Relaxed structures: SnP

In SnP, every P atom was replaced by As, Sb or Te. Each began in the structure of SnP, and the atoms and the lattice relaxed within its symmetry.

SnP (Fm-3m), relaxed in PBEsol (VASP):
{"group": "Fm-3m", "cell": {"a": 5.516}, "sites": [["P", "4a", 0, 0, 0], ["Sn", "4b", 0, 0, 0.5]]}

SnP (Fm-3m), relaxed in AM05 (SIESTA):
{"group": "Fm-3m", "cell": {"a": 5.552}, "sites": [["P", "4a", 0, 0, 0], ["Sn", "4b", 0, 0, 0.5]]}

SnAs (Fm-3m), relaxed in AM05 (SIESTA):
{"group": "Fm-3m", "cell": {"a": 5.766}, "sites": [["As", "4a", 0, 0, 0], ["Sn", "4b", 0, 0, 0.5]]}

SnAs (Fm-3m), held on the lattice of SnP, relaxed in PBEsol (VASP):
{"group": "Fm-3m", "cell": {"a": 5.516}, "sites": [["As", "4a", 0, 0, 0], ["Sn", "4b", 0, 0, 0.5]]}

SnAs (Fm-3m), held on the lattice of SnP, relaxed in PBE (our DFT code):
{"group": "Fm-3m", "cell": {"a": 5.592}, "sites": [["As", "4a", 0, 0, 0], ["Sn", "4b", 0, 0, 0.5]]}

SnAs (Fm-3m), held on the lattice of SnP, relaxed in r2SCAN (our DFT code):
{"group": "Fm-3m", "cell": {"a": 5.552}, "sites": [["As", "4a", 0, 0, 0], ["Sn", "4b", 0, 0, 0.5]]}

SnAs (Fm-3m), held on the lattice of SnP, relaxed in AM05 (SIESTA):
{"group": "Fm-3m", "cell": {"a": 5.552}, "sites": [["As", "4a", 0, 0, 0], ["Sn", "4b", 0, 0, 0.5]]}
